Relaxed structures: CoCrSi2

Films of CoCrSi2 with (001) faces were cut to different thicknesses. Each has the bulk's composition, and bare surfaces. The in-plane lattice was held at the bulk's, and all atoms relaxed.

CoCrSi2 (P21), spin-polarized, relaxed in PBE:
{"group": "P2_1", "cell": {"a": 4.56, "b": 4.45, "c": 4.564, "beta": 90.23}, "sites": [["Co", "2a", 0.391, 0.6375, 0.638], ["Cr", "2a", 0.1002, 0.8623, 0.1247], ["Si", "2a", 0.0922, 0.3435, 0.3596], ["Si", "2a", 0.4152, 0.1566, 0.8394]]}

The (001) surface of CoCrSi2 (P21), 4.6 Å film, spin-polarized, relaxed in PBE:
8
Lattice="4.4503 0 0 0 4.56 0 0 0 16.4259" pbc="T T F"
Cr 3.807 3.933 6.568
Si 2.886 1.648 6.769
Si 1.558 4.12 7.409
Co 0.65 1.757 7.624
Co 2.875 2.821 8.802
Si 3.783 0.459 9.017
Si 0.66 2.931 9.657
Cr 1.581 0.645 9.858

The (001) surface of CoCrSi2 (P21), 9.1 Å film, spin-polarized, relaxed in PBE:
16
Lattice="4.4503 0 0 0 4.56 0 0 0 20.9902" pbc="T T F"
Cr 3.777 3.937 6.519
Si 2.887 1.662 6.761
Si 1.524 4.148 7.476
Co 0.661 1.786 7.635
Si 3.79 0.456 8.896
Co 2.834 2.811 8.855
Si 0.699 2.686 9.77
Cr 1.628 0.469 9.902
Cr 3.853 4.128 11.088
Si 2.925 1.911 11.22
Co 0.609 1.785 12.135
Si 1.565 4.141 12.094
Co 2.886 2.811 13.355
Si 3.749 0.449 13.514
Si 0.662 2.935 14.23
Cr 1.552 0.66 14.471

The (001) surface of CoCrSi2 (P21), 13.7 Å film, spin-polarized, relaxed in PBE:
24
Lattice="4.4503 0 0 0 4.56 0 0 0 25.5545" pbc="T T F"
Cr 3.774 3.933 6.512
Si 2.884 1.659 6.754
Si 1.521 4.149 7.484
Co 0.659 1.785 7.634
Co 2.836 2.809 8.846
Si 3.786 0.455 8.891
Si 0.706 2.688 9.769
Cr 1.628 0.465 9.915
Cr 3.84 4.122 11.075
Si 2.918 1.919 11.23
Co 0.614 1.812 12.143
Si 1.535 4.168 12.136
Si 3.76 0.447 13.418
Co 2.839 2.803 13.412
Si 0.693 2.695 14.325
Cr 1.614 0.493 14.479
Cr 3.853 4.149 15.64
Si 2.931 1.927 15.785
Co 0.611 1.806 16.709
Si 1.561 4.16 16.664
Co 2.885 2.83 17.92
Si 3.746 0.466 18.071
Si 0.659 2.956 18.8
Cr 1.549 0.682 19.042
